Relaxed structures: Zn2GeO4

In Zn2GeO4, one Ge atom in 4 was replaced by B, Sn or Bi. All runs used one cell of 28 atoms, in which the atoms and the lattice relaxed.

Zn2GeO4 (I41/amd), relaxed in vdW-DF2 (VASP):
{"group": "I4_1/amd", "origin": 2, "cell": {"a": 6.092, "c": 8.614}, "sites": [["Ge", "4b", 0, 0.25, 0.375], ["O", "16h", 0, 0.0022, 0.2511], ["Zn", "8c", 0, 0, 0]]}

B substituting for Ge in Zn2GeO4 (I41/amd), 1 in 4, spin-polarized, relaxed in r2SCAN (VASP):
{"group": "P-4m2", "cell": {"a": 5.814, "c": 8.225}, "sites": [["B", "1a", 0, 0, 0], ["Ge", "1c", 0.5, 0.5, 0.5], ["Ge", "2g", 0, 0.5, 0.2487], ["O", "4j", 0, 0.2174, 0.8935], ["O", "4j", 0, 0.2543, 0.377], ["O", "4k", 0.2505, 0.5, 0.6274], ["O", "4k", 0.2527, 0.5, 0.1273], ["Zn", "4j", 0, 0.2435, 0.6361], ["Zn", "4k", 0.2403, 0.5, 0.8806]]}

B substituting for Ge in Zn2GeO4 (I41/amd), 1 in 4, spin-polarized, relaxed in PBEsol (VASP):
{"group": "P-4m2", "cell": {"a": 5.812, "c": 8.221}, "sites": [["B", "1a", 0, 0, 0], ["Ge", "1c", 0.5, 0.5, 0.5], ["Ge", "2g", 0, 0.5, 0.2489], ["O", "4j", 0, 0.2169, 0.893], ["O", "4j", 0, 0.2539, 0.378], ["O", "4k", 0.2497, 0.5, 0.6278], ["O", "4k", 0.2539, 0.5, 0.1275], ["Zn", "4j", 0, 0.2434, 0.6363], ["Zn", "4k", 0.2386, 0.5, 0.8814]]}

B substituting for Ge in Zn2GeO4 (I41/amd), 1 in 4, spin-polarized, relaxed in vdW-DF2 (VASP):
{"group": "P-4m2", "cell": {"a": 6.006, "c": 8.474}, "sites": [["B", "1a", 0, 0, 0], ["Ge", "1c", 0.5, 0.5, 0.5], ["Ge", "2g", 0, 0.5, 0.2484], ["O", "4j", 0, 0.2129, 0.8948], ["O", "4j", 0, 0.2536, 0.3762], ["O", "4k", 0.2497, 0.5, 0.628], ["O", "4k", 0.2523, 0.5, 0.1264], ["Zn", "4j", 0, 0.2431, 0.6354], ["Zn", "4k", 0.2411, 0.5, 0.8812]]}

Sn substituting for Ge in Zn2GeO4 (I41/amd), 1 in 4, relaxed in r2SCAN (VASP):
{"group": "P-4m2", "cell": {"a": 5.958, "c": 8.429}, "sites": [["Ge", "1c", 0.5, 0.5, 0.5], ["Ge", "2g", 0, 0.5, 0.2513], ["O", "4j", 0, 0.2527, 0.3725], ["O", "4j", 0, 0.2668, 0.8625], ["O", "4k", 0.2441, 0.5, 0.1259], ["O", "4k", 0.2546, 0.5, 0.6204], ["Sn", "1a", 0, 0, 0], ["Zn", "4j", 0, 0.2544, 0.6196], ["Zn", "4k", 0.2544, 0.5, 0.8692]]}

Sn substituting for Ge in Zn2GeO4 (I41/amd), 1 in 4, relaxed in PBEsol (VASP):
{"group": "P-4m2", "cell": {"a": 5.956, "c": 8.43}, "sites": [["Ge", "1c", 0.5, 0.5, 0.5], ["Ge", "2g", 0, 0.5, 0.2514], ["O", "4j", 0, 0.2518, 0.3728], ["O", "4j", 0, 0.2678, 0.8624], ["O", "4k", 0.2448, 0.5, 0.1254], ["O", "4k", 0.2539, 0.5, 0.621], ["Sn", "1a", 0, 0, 0], ["Zn", "4j", 0, 0.2541, 0.6199], ["Zn", "4k", 0.2546, 0.5, 0.8698]]}

Sn substituting for Ge in Zn2GeO4 (I41/amd), 1 in 4, relaxed in vdW-DF2 (VASP):
{"group": "P-4m2", "cell": {"a": 6.152, "c": 8.691}, "sites": [["Ge", "1c", 0.5, 0.5, 0.5], ["Ge", "2g", 0, 0.5, 0.2518], ["O", "4j", 0, 0.2523, 0.3733], ["O", "4j", 0, 0.2668, 0.8629], ["O", "4k", 0.2447, 0.5, 0.1261], ["O", "4k", 0.2545, 0.5, 0.6208], ["Sn", "1a", 0, 0, 0], ["Zn", "4j", 0, 0.2544, 0.6202], ["Zn", "4k", 0.2536, 0.5, 0.8695]]}

Bi substituting for Ge in Zn2GeO4 (I41/amd), 1 in 4, spin-polarized, relaxed in r2SCAN (VASP):
{"group": "P-4m2", "cell": {"a": 6.003, "c": 8.512}, "sites": [["Bi", "1a", 0, 0, 0], ["Ge", "1c", 0.5, 0.5, 0.5], ["Ge", "2g", 0, 0.5, 0.2523], ["O", "4j", 0, 0.2531, 0.372], ["O", "4j", 0, 0.2816, 0.8523], ["O", "4k", 0.2425, 0.5, 0.126], ["O", "4k", 0.2562, 0.5, 0.6183], ["Zn", "4j", 0, 0.2575, 0.6157], ["Zn", "4k", 0.2579, 0.5, 0.8653]]}

Bi substituting for Ge in Zn2GeO4 (I41/amd), 1 in 4, spin-polarized, relaxed in PBEsol (VASP):
{"group": "P-4m2", "cell": {"a": 5.998, "c": 8.509}, "sites": [["Bi", "1a", 0, 0, 0], ["Ge", "1c", 0.5, 0.5, 0.5], ["Ge", "2g", 0, 0.5, 0.2521], ["O", "4j", 0, 0.2521, 0.3722], ["O", "4j", 0, 0.2821, 0.852], ["O", "4k", 0.2433, 0.5, 0.1253], ["O", "4k", 0.2555, 0.5, 0.6186], ["Zn", "4j", 0, 0.2579, 0.6154], ["Zn", "4k", 0.2585, 0.5, 0.8648]]}

Bi substituting for Ge in Zn2GeO4 (I41/amd), 1 in 4, spin-polarized, relaxed in vdW-DF2 (VASP):
{"group": "P-4m2", "cell": {"a": 6.198, "c": 8.796}, "sites": [["Bi", "1a", 0, 0, 0], ["Ge", "1c", 0.5, 0.5, 0.5], ["Ge", "2g", 0, 0.5, 0.253], ["O", "4j", 0, 0.2527, 0.373], ["O", "4j", 0, 0.2817, 0.8516], ["O", "4k", 0.2432, 0.5, 0.1268], ["O", "4k", 0.2562, 0.5, 0.618], ["Zn", "4j", 0, 0.2582, 0.6155], ["Zn", "4k", 0.2573, 0.5, 0.8632]]}
